Computed properties of Co6Ni2SiGe3 (Pm)

This crystal was built from Co3NiGe2 (Pm; itself made from Co2Ge by substitution) by replacing 25% of the Ge by Si in an ordered pattern.

Method
VASP relaxed the cell in r2SCAN, with PBE PAW potentials (Si, Co, Ni, Ge_d), a 500 eV cutoff, Gaussian smearing of 0.1 eV. A copy was also relaxed with PBEsol (VASP) and the machine-learned potential MACE-MPA-0.

Computing times, on virtual CPUs of a shared Intel Xeon server
Method | k-points | One run
r2SCAN (VASP) | 6×8×4 | 9.1 min on 16 CPUs
PBEsol (VASP) | 6×8×4 | 2.5 min on 12 CPUs
SCAN (VASP) | 6×8×4 | 45 min on 8 CPUs
MACE-MPA-0 | n/a | under 1 s on 1 CPU
One run is the wall time to compute the 12-atom cell from scratch, at fixed geometry with those k-points, plus any analysis of its bands, orbitals and charges, which differs between methods.

r2SCAN tends to overstate a metal's moments. The density of states is a broadened average over interpolated bands, and can be 20% or more from the value at the Fermi level itself. The spins were started parallel, and another order may lie lower.

Properties
Property | r2SCAN | PBEsol | MACE-MPA-0
Formation energy (eV/atom) | −0.161 | −0.320 | −0.256
Spin moment per atom (μB) | 0.42 | 0.23 | n/a
Volume per atom (Å³) | 11.18 | 10.99 | 11.40
Bulk modulus (GPa) | n/a | n/a | 200
Density of states within 0.4 eV of E_F (states/eV per atom) | 0.59 | 0.93 | n/a

It has no band gap in r2SCAN, and the states at the Fermi level are mainly Co d.

Stability
At 0 K, MACE-MPA-0 finds no imaginary vibration in a supercell of 48 atoms. Its r2SCAN energy of mixing from Co3NiGe2 and Co3NiSi2 in the Pm structure is +9 meV/atom.

Structure
The crystal is monoclinic (Pm). Its primitive cell in fractional coordinates:
a, b, c = 4.959, 3.789, 7.141 Å; α, β, γ = 90°, 90.76°, 90°
Co 0.4629 0 0.0237
Co 0.9551 0 0.9671
Co 0.3236 0 0.6849
Co 0.8286 0 0.3217
Co 0.5395 0.5 0.4736
Co 0.1786 0.5 0.1868
Ni 0.6764 0.5 0.8074
Ni 0.0354 0.5 0.5349
Si 0.7867 0 0.6408
Ge 0.204 0.5 0.8597
Ge 0.7073 0.5 0.1477
Ge 0.3018 0 0.3519